Relaxed structures: HfZrTi2O8

In HfZrTi2O8, every O atom was replaced by S or Se. Each began in the structure of HfZrTi2O8, and the atoms and the lattice relaxed within its symmetry.

HfZrTi2S8 (C222), unstable to distortion according to a learned potential, relaxed in PBEsol (VASP):
{"group": "C222", "cell": {"a": 6.955, "b": 10.371, "c": 6.956}, "sites": [["Hf", "2a", 0, 0, 0], ["S", "4g", 0, 0.241, 0], ["S", "4h", 0, 0.2571, 0.5], ["S", "8l", 0.2493, 0.0201, 0.7515], ["Ti", "4k", 0.25, 0.25, 0.7502], ["Zr", "2c", 0, 0.5, 0.5]]}

HfZrTi2Se8 (C222), unstable to distortion according to a learned potential, relaxed in PBEsol (VASP):
{"group": "C222", "cell": {"a": 7.313, "b": 10.496, "c": 7.316}, "sites": [["Hf", "2a", 0, 0, 0], ["Se", "4g", 0, 0.2494, 0], ["Se", "4h", 0, 0.2485, 0.5], ["Se", "8l", 0.2494, 0.0094, 0.7514], ["Ti", "4k", 0.25, 0.25, 0.7497], ["Zr", "2c", 0, 0.5, 0.5]]}
